Relaxed structures: InSn

In InSn, every Sn atom was replaced by Al, Ga, Ge or Pb. Each began in the structure of InSn, and the atoms and the lattice relaxed within its symmetry.

InAl (Pm-3m), unstable to distortion according to a learned potential, relaxed in PBEsol (GPAW):
{"group": "Pm-3m", "cell": {"a": 3.494}, "sites": [["Al", "1b", 0.5, 0.5, 0.5], ["In", "1a", 0, 0, 0]]}

InGa (Pm-3m), relaxed in PBEsol (GPAW):
{"group": "Pm-3m", "cell": {"a": 3.516}, "sites": [["Ga", "1b", 0.5, 0.5, 0.5], ["In", "1a", 0, 0, 0]]}

InGe (Pm-3m), unstable to distortion according to a learned potential, relaxed in PBEsol (GPAW):
{"group": "Pm-3m", "cell": {"a": 3.512}, "sites": [["Ge", "1b", 0.5, 0.5, 0.5], ["In", "1a", 0, 0, 0]]}

InPb (Pm-3m), relaxed in PBEsol (GPAW):
{"group": "Pm-3m", "cell": {"a": 3.811}, "sites": [["In", "1a", 0, 0, 0], ["Pb", "1b", 0.5, 0.5, 0.5]]}

InAl (Pm-3m), held on the lattice of InSn, relaxed in PBEsol (GPAW):
{"group": "Pm-3m", "cell": {"a": 3.728}, "sites": [["Al", "1b", 0.5, 0.5, 0.5], ["In", "1a", 0, 0, 0]]}
